Li2Ba2Mg2O5 (P-3m1)

The starting structure is that of Mg4H2O5 (P-3m1), with H replaced by Li and half of the Mg replaced by Ba in one ordered arrangement.

VASP relaxed the cell in PBE, with PBE PAW potentials (Li_sv, O, Mg, Ba_sv), a 520 eV cutoff, Gaussian smearing of 0.02 eV. That geometry also served for the hybrid HSE06@PBE (GPAW). A copy was also relaxed with the machine-learned potential MACE-MPA-0.

Computing times, on virtual CPUs of a shared server
Method | k-points | One run
PBE (VASP) | 8×8×2 | not given
revTPSS (VASP) | 8×8×2 | not given
HSE06@PBE (GPAW) | 5×5×1 | 76 s on 4 CPUs
MACE-MPA-0 | n/a | under 1 s on 1 CPU
One run is the wall time to compute the 11-atom cell from scratch, at fixed geometry with those k-points, plus any analysis of its bands, orbitals and charges, which differs between methods.

The HSE06@PBE k-mesh misses a band edge, which was reached by a step of 0.18 eV along the PBE bands.

data_Li2Ba2Mg2O5
_symmetry_space_group_name_H-M 'P-3m1'
_symmetry_Int_Tables_number 164
_cell_length_a 3.465
_cell_length_b 3.465
_cell_length_c 14.285
_cell_angle_alpha 90
_cell_angle_beta 90
_cell_angle_gamma 120
loop_
_atom_site_label
_atom_site_fract_x
_atom_site_fract_y
_atom_site_fract_z
Li1 0.6667 0.3333 0.4543
O1 0.6667 0.3333 0.248
O2 0.3333 0.6667 0.4084
O3 0 0 0
Mg1 0 0 0.3283
Ba1 0.3333 0.6667 0.1241

Property | Method and value
Band gap (eV) | PBE gives 1.68, HSE06@PBE gives 3.28
Formation energy (eV/atom) | PBE gives −2.133, MACE-MPA-0 gives −2.257
Volume per atom (Å³) | PBE gives 13.50, MACE-MPA-0 gives 13.36
Bulk modulus (GPa) | MACE-MPA-0 gives 86
Harmonic-mean electron mass (m_e) | PBE gives 0.676

In PBE the gap is indirect; the valence edge is mainly O p; the conduction edge is mainly Ba d.

At 0 K, MACE-MPA-0 finds no imaginary vibration in a supercell of 44 atoms.